Relaxed structures: MgPbSSe

Films of MgPbSSe with (11-20) faces were cut to different thicknesses. Each has the bulk's composition, and bare surfaces. Indices refer to the conventional cell of the ordered crystal (P-6m2). The in-plane lattice was held at the bulk's, and all atoms relaxed.

MgPbSSe (P-6m2), relaxed in HSE06:
{"group": "P-6m2", "cell": {"a": 3.95, "c": 13.901}, "sites": [["Mg", "2g", 0, 0, 0.3911], ["Pb", "2g", 0, 0, 0.1348], ["S", "1c", "1/3", "2/3", 0], ["S", "1d", "1/3", "2/3", 0.5], ["Se", "2i", "2/3", "1/3", 0.2819]]}

The (11-20) surface of MgPbSSe (P-6m2), 4.0 Å film, relaxed in HSE06:
16
Lattice="13.898 0 0 0 6.8451 0 0 0 14.9961" pbc="T T F"
Se 4.794 3.26 6.419
Se 12.087 3.26 6.419
Pb 6.608 0.59 6.571
Pb 10.273 0.59 6.571
S 1.491 6.747 6.635
S 8.44 5.18 6.784
Mg 3.118 5.017 7.449
Mg 13.762 5.017 7.449
Mg 3.118 1.595 7.547
Mg 13.762 1.595 7.547
S 8.44 1.758 8.212
S 1.491 3.324 8.361
Pb 6.608 4.013 8.425
Pb 10.273 4.013 8.425
Se 4.794 6.683 8.577
Se 12.087 6.683 8.577

The (11-20) surface of MgPbSSe (P-6m2), 4.0 Å film, relaxed in PBEsol:
16
Lattice="13.8326 0 0 0 6.7877 0 0 0 14.9961" pbc="T T F"
Se 4.787 3.221 6.401
Se 12.014 3.221 6.401
Pb 6.583 0.608 6.586
Pb 10.218 0.608 6.586
S 1.484 6.682 6.618
S 8.401 5.141 6.743
Mg 3.111 4.966 7.449
Mg 13.69 4.966 7.449
Mg 3.111 1.572 7.547
Mg 13.69 1.572 7.547
S 8.401 1.747 8.253
S 1.484 3.289 8.379
Pb 6.583 4.002 8.411
Pb 10.218 4.002 8.411
Se 4.787 6.615 8.596
Se 12.014 6.615 8.596

The (11-20) surface of MgPbSSe (P-6m2), 4.0 Å film, relaxed in r2SCAN:
16
Lattice="13.95 0 0 0 6.8416 0 0 0 14.9961" pbc="T T F"
Se 4.81 3.266 6.421
Se 12.134 3.266 6.421
Pb 6.634 0.582 6.566
Pb 10.31 0.582 6.566
S 1.497 6.751 6.641
S 8.472 5.159 6.777
Mg 3.131 5.021 7.449
Mg 13.813 5.021 7.449
Mg 3.131 1.6 7.547
Mg 13.813 1.6 7.547
S 8.472 1.738 8.219
S 1.497 3.33 8.355
Pb 6.634 4.003 8.43
Pb 10.31 4.003 8.43
Se 4.81 6.686 8.575
Se 12.134 6.686 8.575

The (11-20) surface of MgPbSSe (P-6m2), 6.0 Å film, relaxed in HSE06:
24
Lattice="13.898 0 0 0 6.8451 0 0 0 16.9922" pbc="T T F"
Se 4.489 3.176 6.374
Se 12.391 3.176 6.374
Pb 6.549 1.199 6.489
Pb 10.332 1.199 6.489
S 8.44 5.581 6.607
S 1.491 6.185 6.624
Mg 3.012 1.196 6.929
Mg 13.868 1.196 6.929
S 8.44 2.058 8.496
S 1.491 2.544 8.496
Mg 3.149 4.53 8.496
Pb 6.771 4.545 8.496
Pb 10.11 4.545 8.496
Mg 13.731 4.53 8.496
Se 4.801 6.788 8.496
Se 12.08 6.788 8.496
Mg 3.012 1.196 10.063
Mg 13.868 1.196 10.063
S 8.44 5.581 10.385
S 1.491 6.185 10.368
Pb 6.549 1.199 10.503
Pb 10.332 1.199 10.503
Se 4.489 3.176 10.618
Se 12.391 3.176 10.618

The (11-20) surface of MgPbSSe (P-6m2), 6.0 Å film, relaxed in PBEsol:
24
Lattice="13.8326 0 0 0 6.7877 0 0 0 16.9922" pbc="T T F"
Se 4.519 3.193 6.419
Se 12.282 3.193 6.419
Pb 6.567 1.119 6.511
Pb 10.234 1.119 6.511
S 8.401 5.565 6.607
S 1.484 6.128 6.642
Mg 3.018 1.212 6.932
Mg 13.783 1.212 6.932
S 8.401 2.038 8.496
S 1.484 2.533 8.496
Pb 6.697 4.449 8.496
Pb 10.104 4.449 8.496
Mg 3.11 4.533 8.496
Mg 13.691 4.533 8.496
Se 4.789 6.716 8.496
Se 12.012 6.716 8.496
Mg 3.018 1.212 10.06
Mg 13.783 1.212 10.06
S 1.484 6.128 10.35
S 8.401 5.565 10.385
Pb 6.567 1.119 10.482
Pb 10.234 1.119 10.482
Se 4.519 3.193 10.574
Se 12.282 3.193 10.574

The (11-20) surface of MgPbSSe (P-6m2), 6.0 Å film, relaxed in r2SCAN:
24
Lattice="13.95 0 0 0 6.8416 0 0 0 16.9922" pbc="T T F"
Se 4.496 3.181 6.372
Se 12.448 3.181 6.372
Pb 6.576 1.206 6.485
Pb 10.368 1.206 6.485
S 8.472 5.569 6.59
S 1.497 6.174 6.628
Mg 3.025 1.192 6.927
Mg 13.919 1.192 6.927
S 8.472 2.05 8.496
S 1.497 2.534 8.496
Mg 3.15 4.534 8.496
Pb 6.799 4.54 8.496
Pb 10.145 4.54 8.496
Mg 13.793 4.534 8.496
Se 4.815 6.782 8.496
Se 12.129 6.782 8.496
Mg 3.025 1.192 10.065
Mg 13.919 1.192 10.065
S 8.472 5.569 10.402
S 1.497 6.174 10.364
Pb 6.576 1.206 10.507
Pb 10.368 1.206 10.507
Se 4.496 3.181 10.62
Se 12.448 3.181 10.62

The (11-20) surface of MgPbSSe (P-6m2), 8.0 Å film, relaxed in HSE06:
32
Lattice="13.898 0 0 0 6.8451 0 0 0 18.9883" pbc="T T F"
Pb 6.621 0.577 6.225
Pb 10.259 0.577 6.225
Se 4.688 3.252 6.154
Se 12.192 3.252 6.154
S 8.44 5.293 6.304
S 1.491 6.74 6.443
Mg 3.085 4.979 7.248
Mg 13.796 4.979 7.248
Mg 3.103 1.602 7.373
Mg 13.777 1.602 7.373
S 8.44 1.737 7.911
Pb 6.602 4.058 8.098
Pb 10.278 4.058 8.098
S 1.491 3.317 8.265
Se 4.816 6.65 8.301
Se 12.064 6.65 8.301
Se 4.816 3.228 10.688
Se 12.064 3.228 10.688
S 1.491 6.739 10.724
Pb 6.602 0.636 10.891
Pb 10.278 0.636 10.891
S 8.44 5.159 11.077
Mg 3.103 5.025 11.615
Mg 13.777 5.025 11.615
Mg 3.085 1.556 11.741
Mg 13.796 1.556 11.741
S 1.491 3.318 12.545
S 8.44 1.871 12.684
Pb 6.621 4 12.763
Pb 10.259 4 12.763
Se 4.688 6.674 12.834
Se 12.192 6.674 12.834

The (11-20) surface of MgPbSSe (P-6m2), 8.0 Å film, relaxed in PBEsol:
32
Lattice="13.8326 0 0 0 6.7877 0 0 0 18.9883" pbc="T T F"
Se 4.654 3.193 6.247
Se 12.147 3.193 6.247
S 8.401 5.279 6.338
Pb 6.587 0.619 6.36
Pb 10.214 0.619 6.36
S 1.484 6.679 6.535
Mg 3.066 4.919 7.359
Mg 13.735 4.919 7.359
Mg 3.086 1.575 7.528
Mg 13.715 1.575 7.528
S 8.401 1.712 8.108
Pb 6.598 4.061 8.165
Pb 10.203 4.061 8.165
S 1.484 3.292 8.448
Se 4.797 6.565 8.427
Se 12.004 6.565 8.427
S 1.484 6.686 10.54
Se 4.797 3.172 10.561
Se 12.004 3.172 10.561
Pb 6.598 0.667 10.823
Pb 10.203 0.667 10.823
S 8.401 5.105 10.88
Mg 3.086 4.969 11.46
Mg 13.715 4.969 11.46
Mg 3.066 1.525 11.629
Mg 13.735 1.525 11.629
S 1.484 3.285 12.454
Pb 6.587 4.013 12.628
Pb 10.214 4.013 12.628
S 8.401 1.885 12.651
Se 4.654 6.586 12.741
Se 12.147 6.586 12.741

The (11-20) surface of MgPbSSe (P-6m2), 8.0 Å film, relaxed in r2SCAN:
32
Lattice="13.95 0 0 0 6.8416 0 0 0 18.9883" pbc="T T F"
Pb 6.65 0.579 6.25
Pb 10.294 0.579 6.25
Se 4.698 3.251 6.177
Se 12.246 3.251 6.177
S 8.472 5.28 6.314
S 1.497 6.74 6.469
Mg 3.094 4.977 7.266
Mg 13.85 4.977 7.266
Mg 3.112 1.604 7.398
Mg 13.831 1.604 7.398
S 8.472 1.721 7.965
Pb 6.63 4.059 8.123
Pb 10.314 4.059 8.123
S 1.497 3.32 8.294
Se 4.827 6.647 8.318
Se 12.117 6.647 8.318
Se 4.827 3.226 10.671
Se 12.117 3.226 10.671
S 1.497 6.74 10.694
Pb 6.63 0.638 10.865
Pb 10.314 0.638 10.865
S 8.472 5.142 11.023
Mg 3.112 5.025 11.59
Mg 13.831 5.025 11.59
Mg 3.094 1.556 11.722
Mg 13.85 1.556 11.722
S 1.497 3.319 12.52
S 8.472 1.859 12.674
Pb 6.65 4 12.738
Pb 10.294 4 12.738
Se 4.698 6.671 12.811
Se 12.246 6.671 12.811

The (11-20) surface of MgPbSSe (P-6m2), 10.0 Å film, relaxed in HSE06:
40
Lattice="13.898 0 0 0 6.8451 0 0 0 20.9845" pbc="T T F"
Pb 6.602 0.747 6.264
Pb 10.278 0.747 6.264
S 8.44 5.577 6.307
Se 4.408 3.403 6.451
Se 12.473 3.403 6.451
S 1.491 6.307 6.823
Mg 3.061 1.354 7.21
Mg 13.819 1.354 7.21
S 8.44 1.961 7.864
Pb 6.517 4.223 8.225
Pb 10.363 4.223 8.225
Mg 3.046 4.764 8.397
Mg 13.834 4.764 8.397
Se 4.868 6.82 8.53
Se 12.013 6.82 8.53
S 1.491 2.577 8.711
Pb 6.752 0.96 10.492
Pb 10.128 0.96 10.492
Mg 3.018 1.352 10.492
Mg 13.862 1.352 10.492
Se 4.519 3.522 10.492
Se 12.361 3.522 10.492
S 8.44 5.632 10.492
S 1.491 6.072 10.492
S 1.491 2.577 12.274
Se 4.868 6.82 12.455
Se 12.013 6.82 12.455
Mg 3.046 4.764 12.587
Mg 13.834 4.764 12.587
Pb 6.517 4.223 12.76
Pb 10.363 4.223 12.76
S 8.44 1.961 13.121
Mg 3.061 1.354 13.774
Mg 13.819 1.354 13.774
S 1.491 6.307 14.162
Se 4.408 3.403 14.533
Se 12.473 3.403 14.533
Pb 6.602 0.747 14.721
Pb 10.278 0.747 14.721
S 8.44 5.577 14.677

The (11-20) surface of MgPbSSe (P-6m2), 10.0 Å film, relaxed in PBEsol:
40
Lattice="13.8326 0 0 0 6.7877 0 0 0 20.9845" pbc="T T F"
Pb 6.525 0.892 6.388
Pb 10.276 0.892 6.388
S 8.401 5.584 6.45
Se 4.451 3.308 6.469
Se 12.35 3.308 6.469
S 1.484 6.167 6.828
Mg 3.038 1.291 7.202
Mg 13.763 1.291 7.202
S 8.401 2.003 8.047
Pb 6.575 4.3 8.281
Pb 10.226 4.3 8.281
Mg 3.043 4.648 8.423
Mg 13.758 4.648 8.423
Se 4.812 6.746 8.577
Se 11.989 6.746 8.577
S 1.484 2.506 8.721
Pb 6.697 1.058 10.492
Pb 10.104 1.058 10.492
Mg 3.024 1.265 10.492
Mg 13.777 1.265 10.492
Se 4.521 3.451 10.492
Se 12.28 3.451 10.492
S 8.401 5.544 10.492
S 1.484 5.927 10.492
S 1.484 2.506 12.263
Se 4.812 6.746 12.408
Se 11.989 6.746 12.408
Mg 3.043 4.648 12.561
Mg 13.758 4.648 12.561
Pb 6.575 4.3 12.703
Pb 10.226 4.3 12.703
S 8.401 2.003 12.937
Mg 3.038 1.291 13.782
Mg 13.763 1.291 13.782
S 1.484 6.167 14.156
Se 4.451 3.308 14.516
Se 12.35 3.308 14.516
S 8.401 5.584 14.535
Pb 6.525 0.892 14.597
Pb 10.276 0.892 14.597

The (11-20) surface of MgPbSSe (P-6m2), 10.0 Å film, relaxed in r2SCAN:
40
Lattice="13.95 0 0 0 6.8416 0 0 0 20.9845" pbc="T T F"
Pb 6.625 0.749 6.269
Pb 10.318 0.749 6.269
S 8.472 5.556 6.319
Se 4.429 3.4 6.444
Se 12.515 3.4 6.444
S 1.497 6.299 6.817
Mg 3.072 1.352 7.196
Mg 13.872 1.352 7.196
S 8.472 1.957 7.881
Pb 6.55 4.224 8.227
Pb 10.394 4.224 8.227
Mg 3.06 4.757 8.391
Mg 13.884 4.757 8.391
Se 4.877 6.822 8.525
Se 12.067 6.822 8.525
S 1.497 2.576 8.7
Pb 6.774 0.971 10.492
Pb 10.17 0.971 10.492
Mg 3.026 1.359 10.492
Mg 13.918 1.359 10.492
Se 4.527 3.526 10.492
Se 12.417 3.526 10.492
S 8.472 5.621 10.492
S 1.497 6.073 10.492
S 1.497 2.576 12.285
Se 4.877 6.822 12.459
Se 12.067 6.822 12.459
Mg 3.06 4.757 12.593
Mg 13.884 4.757 12.593
Pb 6.55 4.224 12.757
Pb 10.394 4.224 12.757
S 8.472 1.957 13.104
Mg 3.072 1.352 13.789
Mg 13.872 1.352 13.789
S 1.497 6.299 14.168
Se 4.429 3.4 14.54
Se 12.515 3.4 14.54
Pb 6.625 0.749 14.716
Pb 10.318 0.749 14.716
S 8.472 5.556 14.666
